Computed properties of CoNi7B4 (Amm2)

The starting structure is that of Ni2B (I4/mcm), with 1/8 of the Ni replaced by Co in one ordered arrangement.

How was it computed?
Structure relaxed by PBEsol in the program VASP. Also run on that structure: r2SCAN (VASP). Relaxed separately: the machine-learned potential SevenNet-0.

Computing times, on virtual CPUs of a shared AMD EPYC server
Method | k-points | One run
PBEsol (VASP) | 5×9×9 | not given
r2SCAN (VASP) | 5×9×9 | not given
SevenNet-0 | n/a | under 1 s on 1 CPU
PBEsol+DMFT (w2dynamics) | 10×10×6 | 20 min on 16 CPUs
One run is the wall time to compute the 12-atom cell from scratch, at fixed geometry with those k-points, plus any analysis of its bands, orbitals and charges, which differs between methods. DMFT's k-points and times are for primitive cells, which can have fewer atoms, and one run covers its bands and all the iterations of its loop.

The density of states is a broadened average over interpolated bands, and can be 20% or more from the value at the Fermi level itself. The spins were started parallel, and another order may lie lower.

Where are the atoms?
The crystal is orthorhombic (Amm2). Its primitive cell in fractional coordinates:
a, b, c = 6.952, 4.065, 4.065 Å; α, β, γ = 62.19°, 90°, 90°
B 0.7485 0.2432 0.7585
B 0.7485 0.7585 0.2432
B 0.2515 0.7585 0.2432
B 0.2515 0.2432 0.7585
Co 0.5 0.0808 0.0808
Ni 0.5 0.4176 0.4176
Ni 0.6688 0.7471 0.7471
Ni 0.3312 0.7471 0.7471
Ni 0 0.9173 0.9173
Ni 0.1685 0.2534 0.2534
Ni 0 0.58 0.58
Ni 0.8315 0.2534 0.2534

What is known of its stability?
At 0 K, SevenNet-0 finds no imaginary vibration in a supercell of 48 atoms.

What does the calculation predict?
Property | Method and value
Formation energy (eV/atom) | PBEsol gives −0.342, SevenNet-0 gives −0.304
Spin moment per atom (μB) | PBEsol gives 0.05, r2SCAN gives 0.12
Volume per atom (Å³) | PBEsol gives 8.47, SevenNet-0 gives 8.81
Bulk modulus (GPa) | SevenNet-0 gives 233
Density of states within 0.4 eV of E_F (states/eV per atom) | PBEsol gives 0.71, r2SCAN gives 0.62

It has no band gap in PBEsol, and the states at the Fermi level are mainly Ni d and Co d. Dynamical mean-field theory (PBEsol+DMFT in w2dynamics; U = 7.3 eV and J = 0.88 eV on Co d; U = 8.5 eV and J = 0.93 eV on Ni d) describes the paramagnet at 600 K. Such results depend on U and J. The paramagnet is a Fermi liquid. It has a mass enhancement of 1.5 and no large unscreened d moment.